Mn5SbFe2O12 (Cm)

The starting structure is that of BiMn7O12 (Cm), with the Mn on one of its sites replaced by Fe, and Bi replaced by Sb.

Method
VASP relaxed the atoms and the lattice in PBE+U, with PBE PAW potentials (O, Mn_pv, Fe_pv, Sb), a 520 eV cutoff, Gaussian smearing of 0.05 eV, U = 3.9 eV on Mn d, U = 5.3 eV on Fe d and 4×4×4 k-points along the computed cell's own vectors. r2SCAN was run once at that geometry, with no U, from the same starting spins. The spins are collinear and spin–orbit coupling is left out, so no moment has an orbital part. An atom's moment is the part within a sphere round it, so the atoms' moments needn't add up to the cell's. In a test, such moments on V to Ni lay typically 0.2 to 0.4 μB from measured ordered moments. In a test, a search of spin orders like the one below ended with antiparallel spins for three in four known antiferromagnets, and with parallel ones for seven in eight ferromagnets.

Computing times, on virtual CPUs of a shared server
Method | k-points | Work | Runs | Total CPU time
PBE+U (VASP) | 4×4×4 | 1 cell of 20 atoms, relaxed | 8 | 3.2 h
r2SCAN (VASP) | 4×4×4 | 1 cell of 20 atoms, fixed geometry | 1 | 57 min
A total includes any relaxation, mostly from another method's geometry, and further runs for band edges, spin states, other properties or references, whose cells and meshes can differ.

The PBE+U formation energy is against the pure elements, each relaxed by the same method but with no U on Mn or Fe. It includes the fitted corrections of Wang et al. (2021) that the Materials Project uses: −0.687 eV for each O, −1.668 eV for each Mn and −2.256 eV for each Fe. In a test on known compounds, such values lay typically 0.05 eV per atom from measured enthalpies, and over 0.18 in one case of ten. It doesn't show whether the crystal is stable against other compounds.

Structure
The crystal is monoclinic, Cm (No. 8), with a = 10.754 Å, b = 7.554 Å, c = 7.452 Å, β = 133.8°. These and the sites are of the conventional cell, and the computed one has 20 atoms.

Element | Site | Position | Spin moment in PBE+U (μB) | Spin moment in r2SCAN (μB)
O | 2a | 0.3232, 0, 0.1590 | 0.00 | −0.01
O | 2a | 0.3371, 0, 0.5367 | 0.16 | 0.23
O | 2a | 0.7118, 0, 0.8861 | 0.00 | 0.00
O | 2a | 0.6818, 0, 0.5021 | 0.14 | 0.21
O | 4b | 0.1699, 0.3116, 0.1634 | 0.06 | 0.06
O | 4b | 0.0084, 0.1670, 0.3010 | 0.08 | 0.07
O | 4b | 0.3216, 0.1897, 0.8363 | 0.05 | 0.06
O | 4b | 0.4930, 0.3159, 0.6584 | 0.12 | 0.12
Mn | 2a | 0.5072, 0, 0.5157 | 3.90 | 3.76
Mn | 2a | 0.4957, 0, 0.0026 | 3.92 | 3.78
Mn | 2a | 0.0017, 0, 0.4937 | −3.86 | −3.73
Mn | 4b | 0.2379, 0.2346, 0.9976 | −3.78 | −3.60
Fe | 4b | 0.2603, 0.2542, 0.5075 | 4.29 | 4.08
Sb | 2a | 0.9658, 0, 0.0308 | 0.00 | 0.00

Results
Net spin moment of the 20-atom cell: PBE+U gives 6.00 μB, r2SCAN gives 6.00 μB
Formation energy: PBE+U gives −1.835 eV/atom
Volume: PBE+U gives 10.92 Å³ per atom

In PBE+U the state given has antiparallel spins that don't cancel, and a gap at the computed k-points. Its spins started with sizes of 5 μB on Mn and 5 μB on Fe. The crystal was first relaxed from a start with parallel spins, and two other patterns of signs were then tried at that geometry. The lower lay 9 meV per atom of Fe or Mn below the first state, so it was relaxed in its turn and is the one given. The first had parallel spins, with a net moment of 30.00 μB for this cell. So small a difference leaves the true order open. The relaxation kept the symmetry of the atoms and their starting spins. Any distortions of under 0.02 Å were then averaged out.